Relaxed structures: Pb2TiSnO6

In Pb2TiSnO6, every Ti atom was replaced by Zr or Hf. Each began in the structure of Pb2TiSnO6, and the atoms and the lattice relaxed within its symmetry.

Pb2ZrSnO6 (Pmm2), unstable to distortion according to a learned potential, relaxed in PBEsol (GPAW):
{"group": "Pmm2", "cell": {"a": 4.099, "b": 8.155, "c": 4.185}, "sites": [["O", "1a", 0, 0, 0.5129], ["O", "1b", 0, 0.5, 0.5149], ["O", "1c", 0.5, 0, 0.9674], ["O", "1d", 0.5, 0.5, 0.9702], ["O", "2h", 0.5, 0.2471, 0.504], ["Pb", "2g", 0, 0.2468, 0.8783], ["Sn", "1c", 0.5, 0, 0.4493], ["Zr", "1d", 0.5, 0.5, 0.4404]]}
